Relaxed structures: Ag2Te2Se

Shear strain was applied to Ag2Te2Se between [100] and [010]. The strain is the decrease of the right angle between them, in hundredths of a radian. Indices refer to the conventional cell of the ordered crystal (C2/m). On the hexagonal axes of the simpler crystal in which Se and Te aren't told apart, [010] is of the type <11-20> and [100] is of the type <10-10>. Only the atoms relaxed in the strained cells.

Ag2Te2Se (C2/m), +1.2% shear strain between [100] and [010], relaxed in PBEsol:
{"group": "P-1", "cell": {"a": 4.082, "b": 4.122, "c": 8.884, "alpha": 76.94, "beta": 76.81, "gamma": 61.02}, "sites": [["Ag", "2i", 0.2773, 0.2843, 0.1671], ["Se", "1a", 0, 0, 0], ["Te", "2i", 0.4478, 0.4335, 0.6585]]}

Ag2Te2Se (C2/m), +1.2% shear strain between [100] and [010], relaxed in HSE06:
{"group": "P-1", "cell": {"a": 4.154, "b": 4.167, "c": 9.021, "alpha": 76.73, "beta": 77.46, "gamma": 60.59}, "sites": [["Ag", "2i", 0.2811, 0.2795, 0.1643], ["Se", "1a", 0, 0, 0], ["Te", "2i", 0.4442, 0.4474, 0.652]]}

Ag2Te2Se (C2/m), +2.4% shear strain between [100] and [010], relaxed in PBEsol:
{"group": "P-1", "cell": {"a": 4.082, "b": 4.101, "c": 8.88, "alpha": 77.06, "beta": 76.9, "gamma": 61.54}, "sites": [["Ag", "2i", 0.2803, 0.2843, 0.167], ["Se", "1a", 0, 0, 0], ["Te", "2i", 0.4418, 0.4335, 0.6584]]}

Ag2Te2Se (C2/m), +2.4% shear strain between [100] and [010], relaxed in r2SCAN:
{"group": "P-1", "cell": {"a": 4.142, "b": 4.156, "c": 9.045, "alpha": 76.9, "beta": 77.16, "gamma": 61.28}, "sites": [["Ag", "2i", 0.281, 0.2814, 0.1656], ["Se", "1a", 0, 0, 0], ["Te", "2i", 0.4427, 0.4422, 0.6535]]}

Ag2Te2Se (C2/m), +2.4% shear strain between [100] and [010], relaxed in HSE06:
{"group": "P-1", "cell": {"a": 4.133, "b": 4.167, "c": 9.018, "alpha": 76.82, "beta": 77.57, "gamma": 61.11}, "sites": [["Ag", "2i", 0.2811, 0.2816, 0.1643], ["Se", "1a", 0, 0, 0], ["Te", "2i", 0.4442, 0.4429, 0.652]]}

Ag2Te2Se (C2/m), +3.6% shear strain between [100] and [010], relaxed in PBEsol:
{"group": "P-1", "cell": {"a": 4.08, "b": 4.082, "c": 8.877, "alpha": 76.99, "beta": 77.17, "gamma": 62.06}, "sites": [["Ag", "2i", 0.2844, 0.2831, 0.167], ["Se", "1a", 0, 0, 0], ["Te", "2i", 0.4334, 0.4359, 0.6583]]}
